Computed properties of In2Ga2P2SbAs (P3m1)

In2Ga2P2SbAs was built from InGaPAs (P3m1; itself made from GaAs by substitution) by making a 1 + 1 superlattice of As and Sb (0001) planes (on the ordered crystal's own axes).

Quantum ESPRESSO relaxed the cell in PBEsol, with GBRV 1.5 ultrasoft PBEsol pseudopotentials, cutoffs of 50 Ry for the orbitals and 400 Ry for the density, and Gaussian smearing of 0.02 eV. A copy was also relaxed with the machine-learned potential PET-MAD-S 1.6.

Computing times, on virtual CPUs of a shared server
Method | k-points | One run
PBEsol (Quantum ESPRESSO) | 8×8×2 | 2.4 min on 6 CPUs
rSCAN (GPAW) | 8×8×2 | not given
PET-MAD-S 1.6 | n/a | under 1 s on 1 CPU
One run is the wall time to compute the 8-atom cell from scratch, at fixed geometry with those k-points, plus any analysis of its bands, orbitals and charges, which differs between methods.

The formation energy's elemental references include orthorhombic P.

The crystal is trigonal (P3m1). Its primitive cell in POSCAR format:
In2Ga2P2SbAs
1.0
4.1288 0 0
-2.0644 3.5756 0
0 0 13.7612
P Ga Sb As In
2 2 1 1 2
Direct
0.3333 0.6667 0.8342
0.3333 0.6667 0.2913
0.3333 0.6667 0.0068
0.6667 0.3333 0.2422
0.6667 0.3333 0.5684
0.6667 0.3333 0.0625
0.3333 0.6667 0.4749
0.6667 0.3333 0.7718

Method | Formation energy (eV/atom) | Volume per atom (Å³) | Bulk modulus (GPa)
PBEsol | −0.150 | 25.39 | n/a
PET-MAD-S 1.6 | −0.292 | 25.66 | 58

It has no band gap in PBEsol.

At 0 K, PBEsol in the program VASP finds no imaginary vibration at the zone centre, though local-orbital PBE in the program CP2K finds a vibration that is very soft or unstable.